Relaxed structures: SrMg6Zn4

One point defect at a time was put into SrMg6Zn4: Mg vacancy (11-fold site); Zn vacancy (8-fold site). The perfect cell has 33 atoms. Its lattice was held, and the atoms relaxed.

SrMg6Zn4 (P-6m2), relaxed in r2SCAN+D3(BJ)-ATM:
{"group": "P-6m2", "cell": {"a": 7.684, "c": 4.467}, "sites": [["Mg", "3j", 0.0644, 0.5322, 0], ["Mg", "3k", 0.4045, 0.2023, 0.5], ["Sr", "1a", 0, 0, 0], ["Zn", "1e", "2/3", "1/3", 0], ["Zn", "3k", 0.2146, 0.4292, 0.5]]}

A neutral Mg vacancy (11-fold site) in SrMg6Zn4 (P-6m2), 33-atom cell, relaxed in r2SCAN:
32
Lattice="-3.867 -6.6978 -4.493 -3.867 6.6978 -4.493 7.734 0 -4.493" pbc="T T T"
Mg 1.468 -3.543 -8.983
Zn 3.82 -2.234 -8.963
Sr -0.026 -0.006 -9.01
Mg -3.834 0.344 -8.963
Mg -2.311 3.113 -8.97
Mg 2.301 3.141 -9.037
Zn -5.265 1.395 -6.752
Mg 0.009 2.709 -6.791
Zn 3.845 3.801 -6.777
Mg 1.527 5.331 -6.789
Zn 1.337 -5.259 -6.748
Zn -1.37 -5.23 -6.702
Mg -3.853 -3.988 -6.69
Mg 3.829 -3.972 -6.742
Zn -0.046 -2.909 -6.732
Mg -5.375 -1.396 -6.749
Mg -2.342 -1.362 -6.688
Mg 2.308 -1.333 -6.74
Mg 5.354 -1.33 -6.737
Zn -2.495 1.44 -6.74
Zn 2.496 1.495 -6.747
Zn 5.223 1.472 -6.731
Zn -3.841 3.862 -6.728
Mg -1.478 5.353 -6.73
Zn 3.844 -2.192 -4.516
Sr -0.007 0.026 -4.469
Sr 7.719 0.009 -4.493
Mg -3.852 0.445 -4.509
Mg 3.802 0.5 -4.496
Mg -2.215 3.148 -4.516
Zn 0.292 4.296 -4.493
Mg -1.57 -3.564 -4.442

A neutral Mg vacancy (11-fold site) in SrMg6Zn4 (P-6m2), 33-atom cell, relaxed in PBEsol:
32
Lattice="-3.85 -6.6684 -4.4694 -3.85 6.6684 -4.4694 7.7 0 -4.4694" pbc="T T T"
Sr -0.036 -0.012 -8.969
Mg 2.292 3.129 -8.99
Mg 1.45 -3.522 -8.935
Zn 3.801 -2.221 -8.912
Mg -3.82 0.319 -8.92
Mg -2.309 3.101 -8.934
Mg 0.002 2.677 -6.766
Mg 1.534 5.309 -6.764
Zn -1.366 -5.209 -6.67
Zn 1.331 -5.243 -6.711
Mg 3.81 -3.97 -6.708
Zn -0.062 -2.899 -6.712
Mg -5.363 -1.383 -6.711
Mg 2.276 -1.314 -6.704
Mg 5.343 -1.315 -6.7
Zn -5.241 1.388 -6.718
Zn -2.498 1.442 -6.704
Zn 2.48 1.503 -6.697
Zn 5.206 1.469 -6.697
Zn -3.823 3.845 -6.69
Zn 3.828 3.787 -6.738
Mg -1.484 5.336 -6.697
Mg -3.831 -3.983 -6.644
Mg -2.317 -1.34 -6.642
Zn 3.824 -2.181 -4.496
Sr 7.686 0.008 -4.469
Mg -3.84 0.449 -4.474
Mg 3.775 0.505 -4.474
Mg -2.186 3.149 -4.488
Zn 0.365 4.235 -4.469
Mg -1.564 -3.549 -4.418
Sr -0.008 0.038 -4.439

A neutral Mg vacancy (11-fold site) in SrMg6Zn4 (P-6m2), 33-atom cell, relaxed in r2SCAN+D3(BJ)-ATM:
32
Lattice="-3.8418 -6.6542 -4.4666 -3.8418 6.6542 -4.4666 7.6836 0 -4.4666" pbc="T T T"
Sr -0.03 -0.012 -8.96
Mg 2.286 3.121 -8.984
Mg 1.455 -3.519 -8.93
Zn 3.793 -2.216 -8.908
Mg -3.811 0.33 -8.912
Mg -2.302 3.093 -8.923
Mg 0.004 2.686 -6.758
Mg 1.52 5.295 -6.756
Zn -1.364 -5.197 -6.665
Zn 1.33 -5.229 -6.708
Mg 3.803 -3.95 -6.701
Zn -0.054 -2.888 -6.701
Mg -5.342 -1.385 -6.711
Mg 2.286 -1.32 -6.7
Mg 5.323 -1.319 -6.698
Zn -5.231 1.386 -6.713
Zn -2.482 1.433 -6.7
Zn 2.474 1.491 -6.699
Zn 5.193 1.463 -6.692
Zn -3.816 3.838 -6.686
Zn 3.819 3.779 -6.734
Mg -1.472 5.319 -6.689
Mg -3.825 -3.964 -6.644
Mg -2.324 -1.347 -6.642
Zn 3.816 -2.177 -4.492
Sr 7.667 0.01 -4.467
Mg -3.83 0.447 -4.477
Mg 3.775 0.499 -4.47
Mg -2.191 3.136 -4.488
Zn 0.329 4.246 -4.467
Mg -1.56 -3.54 -4.416
Sr -0.005 0.032 -4.44

A neutral Zn vacancy (8-fold site) in SrMg6Zn4 (P-6m2), 33-atom cell, relaxed in r2SCAN:
32
Lattice="-3.867 -6.6978 -4.493 -3.867 6.6978 -4.493 7.734 0 -4.493" pbc="T T T"
Mg -3.857 0.473 -9.068
Zn 3.83 -2.257 -8.971
Zn -3.865 -2.189 -9.001
Mg 2.326 3.122 -8.986
Zn 0.014 4.457 -8.986
Mg 1.529 -3.594 -8.904
Sr 0.056 -0.055 -8.913
Zn -2.494 1.446 -6.782
Mg -1.484 5.344 -6.769
Zn -1.434 -5.227 -6.747
Mg -3.913 -3.954 -6.74
Mg 3.896 -3.997 -6.731
Zn -0.057 -2.843 -6.732
Mg -5.387 -1.355 -6.74
Mg 2.364 -1.387 -6.71
Mg -2.399 -1.332 -6.739
Mg 5.384 -1.349 -6.736
Zn -5.217 1.424 -6.75
Zn 2.467 1.418 -6.738
Zn 5.235 1.437 -6.697
Mg -0.006 2.71 -6.743
Zn 3.892 3.806 -6.73
Zn -3.861 3.852 -6.741
Mg 1.543 5.322 -6.748
Mg -1.563 -3.553 -4.496
Mg 1.544 -3.554 -4.54
Sr 0.004 -0.002 -4.493
Mg -3.85 0.421 -4.477
Mg -2.29 3.124 -4.509
Mg 2.295 3.13 -4.49
Mg 3.85 0.439 -4.447
Sr 0.075 -0.021 -0.073

A neutral Zn vacancy (8-fold site) in SrMg6Zn4 (P-6m2), 33-atom cell, relaxed in PBEsol:
32
Lattice="-3.85 -6.6684 -4.4694 -3.85 6.6684 -4.4694 7.7 0 -4.4694" pbc="T T T"
Zn -3.849 -2.17 -8.956
Mg -3.83 0.48 -9.027
Mg 1.519 -3.591 -8.85
Zn 3.804 -2.25 -8.922
Sr 0.062 -0.056 -8.853
Mg 2.314 3.109 -8.939
Zn 0.016 4.437 -8.939
Zn -1.426 -5.2 -6.713
Mg -3.897 -3.952 -6.707
Mg 3.849 -4.023 -6.694
Zn -0.06 -2.833 -6.695
Mg 2.339 -1.375 -6.67
Mg 5.37 -1.35 -6.704
Mg -5.381 -1.339 -6.704
Mg -2.376 -1.318 -6.701
Zn -5.191 1.424 -6.716
Zn -2.478 1.443 -6.744
Zn 2.463 1.41 -6.699
Zn 5.212 1.425 -6.664
Mg 0.004 2.693 -6.704
Zn -3.839 3.831 -6.709
Zn 3.871 3.784 -6.692
Mg -1.489 5.33 -6.739
Mg 1.558 5.346 -6.714
Mg -1.563 -3.537 -4.47
Mg 1.54 -3.543 -4.521
Sr 0.003 -0.002 -4.469
Mg -3.834 0.416 -4.455
Mg -2.278 3.112 -4.484
Mg 2.281 3.122 -4.469
Mg 3.839 0.438 -4.418
Sr 0.08 -0.026 -0.086

A neutral Zn vacancy (8-fold site) in SrMg6Zn4 (P-6m2), 33-atom cell, relaxed in r2SCAN+D3(BJ)-ATM:
32
Lattice="-3.8418 -6.6542 -4.4666 -3.8418 6.6542 -4.4666 7.6836 0 -4.4666" pbc="T T T"
Mg -3.826 0.474 -9.019
Zn -3.84 -2.171 -8.948
Zn 3.802 -2.243 -8.918
Sr 0.055 -0.053 -8.861
Mg 2.311 3.102 -8.933
Zn 0.014 4.428 -8.933
Mg 1.519 -3.578 -8.848
Zn -1.421 -5.193 -6.709
Mg 3.861 -3.981 -6.69
Mg -3.888 -3.932 -6.702
Zn -0.055 -2.827 -6.691
Mg 2.344 -1.374 -6.67
Mg -5.358 -1.343 -6.7
Mg -2.381 -1.321 -6.698
Mg 5.352 -1.342 -6.698
Zn -5.185 1.416 -6.71
Zn -2.474 1.436 -6.742
Zn 2.452 1.408 -6.697
Zn 5.203 1.425 -6.658
Mg -0.004 2.69 -6.702
Zn -3.835 3.826 -6.703
Zn 3.865 3.782 -6.69
Mg -1.48 5.311 -6.73
Mg 1.536 5.301 -6.709
Mg -1.555 -3.529 -4.468
Mg 1.536 -3.535 -4.516
Sr 0.005 -0.003 -4.467
Mg -3.824 0.418 -4.452
Mg -2.274 3.103 -4.482
Mg 2.279 3.111 -4.465
Mg 3.829 0.437 -4.417
Sr 0.074 -0.021 -0.072
